Relaxed structures: Ca5GaGe2

In Ca5GaGe2, one Ga atom in 4 was replaced by Si, In or Sn. All runs used one cell of 32 atoms, in which the atoms and the lattice relaxed.

Ca5GaGe2 (started in I4/mcm), relaxed in HSE06:
{"group": "Fmmm", "cell": {"a": 11.017, "b": 11.018, "c": 15.073}, "sites": [["Ca", "8e", 0.25, 0.25, 0], ["Ca", "16m", 0, 0.1776, 0.1396], ["Ca", "16n", 0.1773, 0, 0.3604], ["Ga", "8f", 0.25, 0.25, 0.25], ["Ge", "8g", 0.1157, 0, 0], ["Ge", "8h", 0, 0.1158, 0.5]]}

Si substituting for Ga in Ca5GaGe2 (I4/mcm), 1 in 4, relaxed in r2SCAN:
{"group": "C222", "cell": {"a": 10.946, "b": 14.887, "c": 10.948}, "sites": [["Ca", "4g", 0, 0.2487, 0], ["Ca", "4h", 0, 0.2535, 0.5], ["Ca", "8l", 0.0708, 0.1104, 0.7493], ["Ca", "8l", 0.0732, 0.3907, 0.7545], ["Ca", "8l", 0.2464, 0.3906, 0.0729], ["Ca", "8l", 0.2484, 0.1103, 0.4283], ["Ga", "2a", 0, 0, 0], ["Ga", "2c", 0, 0.5, 0.5], ["Ga", "2d", 0, 0, 0.5], ["Ge", "4k", 0.25, 0.25, 0.6348], ["Ge", "4k", 0.25, 0.25, 0.8671], ["Ge", "8l", 0.1337, 0.2507, 0.2503], ["Si", "2b", 0, 0.5, 0]]}

Si substituting for Ga in Ca5GaGe2 (I4/mcm), 1 in 4, relaxed in PBEsol:
{"group": "C222", "cell": {"a": 10.843, "b": 14.702, "c": 10.846}, "sites": [["Ca", "4g", 0, 0.2494, 0], ["Ca", "4h", 0, 0.2531, 0.5], ["Ca", "8l", 0.0721, 0.1093, 0.7496], ["Ca", "8l", 0.0742, 0.392, 0.7545], ["Ca", "8l", 0.2464, 0.3918, 0.0739], ["Ca", "8l", 0.2485, 0.1092, 0.427], ["Ga", "2a", 0, 0, 0], ["Ga", "2c", 0, 0.5, 0.5], ["Ga", "2d", 0, 0, 0.5], ["Ge", "4k", 0.25, 0.25, 0.6338], ["Ge", "4k", 0.25, 0.25, 0.8679], ["Ge", "8l", 0.1328, 0.2506, 0.2503], ["Si", "2b", 0, 0.5, 0]]}

Si substituting for Ga in Ca5GaGe2 (I4/mcm), 1 in 4, relaxed in HSE06:
{"group": "C222", "cell": {"a": 10.986, "b": 14.999, "c": 10.989}, "sites": [["Ca", "4g", 0, 0.2485, 0], ["Ca", "4h", 0, 0.2531, 0.5], ["Ca", "8l", 0.0708, 0.1105, 0.7494], ["Ca", "8l", 0.073, 0.3905, 0.755], ["Ca", "8l", 0.2456, 0.3906, 0.0729], ["Ca", "8l", 0.2487, 0.1107, 0.428], ["Ga", "2a", 0, 0, 0], ["Ga", "2c", 0, 0.5, 0.5], ["Ga", "2d", 0, 0, 0.5], ["Ge", "4k", 0.25, 0.25, 0.6349], ["Ge", "4k", 0.25, 0.25, 0.8671], ["Ge", "8l", 0.1336, 0.2507, 0.2502], ["Si", "2b", 0, 0.5, 0]]}

In substituting for Ga in Ca5GaGe2 (I4/mcm), 1 in 4, relaxed in r2SCAN:
{"group": "C222", "cell": {"a": 10.997, "b": 15.03, "c": 10.997}, "sites": [["Ca", "4g", 0, 0.2548, 0], ["Ca", "4h", 0, 0.2465, 0.5], ["Ca", "8l", 0.0725, 0.1104, 0.7516], ["Ca", "8l", 0.0729, 0.3885, 0.7443], ["Ca", "8l", 0.2441, 0.1118, 0.0728], ["Ca", "8l", 0.2486, 0.3898, 0.4273], ["Ga", "2a", 0, 0, 0], ["Ga", "2c", 0, 0.5, 0.5], ["Ga", "2d", 0, 0, 0.5], ["Ge", "4k", 0.25, 0.25, 0.6337], ["Ge", "4k", 0.25, 0.25, 0.8651], ["Ge", "8l", 0.1342, 0.2501, 0.2505], ["In", "2b", 0, 0.5, 0]]}

In substituting for Ga in Ca5GaGe2 (I4/mcm), 1 in 4, relaxed in PBEsol:
{"group": "C222", "cell": {"a": 10.895, "b": 14.839, "c": 10.895}, "sites": [["Ca", "4g", 0, 0.2544, 0], ["Ca", "4h", 0, 0.2469, 0.5], ["Ca", "8l", 0.0736, 0.1094, 0.7515], ["Ca", "8l", 0.0741, 0.3896, 0.7444], ["Ca", "8l", 0.2443, 0.1107, 0.0739], ["Ca", "8l", 0.2487, 0.3909, 0.4262], ["Ga", "2a", 0, 0, 0], ["Ga", "2c", 0, 0.5, 0.5], ["Ga", "2d", 0, 0, 0.5], ["Ge", "4k", 0.25, 0.25, 0.6326], ["Ge", "4k", 0.25, 0.25, 0.8661], ["Ge", "8l", 0.1332, 0.2502, 0.2505], ["In", "2b", 0, 0.5, 0]]}

In substituting for Ga in Ca5GaGe2 (I4/mcm), 1 in 4, relaxed in HSE06:
{"group": "C222", "cell": {"a": 11.045, "b": 15.146, "c": 11.044}, "sites": [["Ca", "4g", 0, 0.2545, 0], ["Ca", "4h", 0, 0.2469, 0.5], ["Ca", "8l", 0.0724, 0.1108, 0.7516], ["Ca", "8l", 0.0729, 0.3882, 0.7446], ["Ca", "8l", 0.2444, 0.1121, 0.073], ["Ca", "8l", 0.2486, 0.3894, 0.4271], ["Ga", "2a", 0, 0, 0], ["Ga", "2c", 0, 0.5, 0.5], ["Ga", "2d", 0, 0, 0.5], ["Ge", "4k", 0.25, 0.25, 0.6338], ["Ge", "4k", 0.25, 0.25, 0.8651], ["Ge", "8l", 0.1342, 0.2501, 0.2505], ["In", "2b", 0, 0.5, 0]]}

Sn substituting for Ga in Ca5GaGe2 (I4/mcm), 1 in 4, relaxed in r2SCAN:
{"group": "C222", "cell": {"a": 10.989, "b": 14.979, "c": 10.99}, "sites": [["Ca", "4g", 0, 0.2562, 0], ["Ca", "4h", 0, 0.2488, 0.5], ["Ca", "8l", 0.0706, 0.1111, 0.752], ["Ca", "8l", 0.074, 0.389, 0.7465], ["Ca", "8l", 0.2453, 0.1116, 0.0731], ["Ca", "8l", 0.2493, 0.3895, 0.4281], ["Ga", "2a", 0, 0, 0], ["Ga", "2c", 0, 0.5, 0.5], ["Ga", "2d", 0, 0, 0.5], ["Ge", "4k", 0.25, 0.25, 0.634], ["Ge", "4k", 0.25, 0.25, 0.8661], ["Ge", "8l", 0.1339, 0.2505, 0.2509], ["Sn", "2b", 0, 0.5, 0]]}

Sn substituting for Ga in Ca5GaGe2 (I4/mcm), 1 in 4, relaxed in PBEsol:
{"group": "C222", "cell": {"a": 10.887, "b": 14.796, "c": 10.888}, "sites": [["Ca", "4g", 0, 0.256, 0], ["Ca", "4h", 0, 0.2488, 0.5], ["Ca", "8l", 0.0719, 0.11, 0.7518], ["Ca", "8l", 0.0751, 0.3901, 0.7465], ["Ca", "8l", 0.2454, 0.1105, 0.0741], ["Ca", "8l", 0.2495, 0.3907, 0.4268], ["Ga", "2a", 0, 0, 0], ["Ga", "2c", 0, 0.5, 0.5], ["Ga", "2d", 0, 0, 0.5], ["Ge", "4k", 0.25, 0.25, 0.6329], ["Ge", "4k", 0.25, 0.25, 0.8668], ["Ge", "8l", 0.133, 0.2506, 0.2509], ["Sn", "2b", 0, 0.5, 0]]}

Sn substituting for Ga in Ca5GaGe2 (I4/mcm), 1 in 4, relaxed in HSE06:
{"group": "C222", "cell": {"a": 11.032, "b": 15.095, "c": 11.033}, "sites": [["Ca", "4g", 0, 0.256, 0], ["Ca", "4h", 0, 0.2488, 0.5], ["Ca", "8l", 0.0706, 0.1113, 0.7521], ["Ca", "8l", 0.074, 0.3888, 0.7468], ["Ca", "8l", 0.2459, 0.1117, 0.0732], ["Ca", "8l", 0.2489, 0.3891, 0.4277], ["Ga", "2a", 0, 0, 0], ["Ga", "2c", 0, 0.5, 0.5], ["Ga", "2d", 0, 0, 0.5], ["Ge", "4k", 0.25, 0.25, 0.634], ["Ge", "4k", 0.25, 0.25, 0.8661], ["Ge", "8l", 0.1337, 0.2504, 0.2508], ["Sn", "2b", 0, 0.5, 0]]}
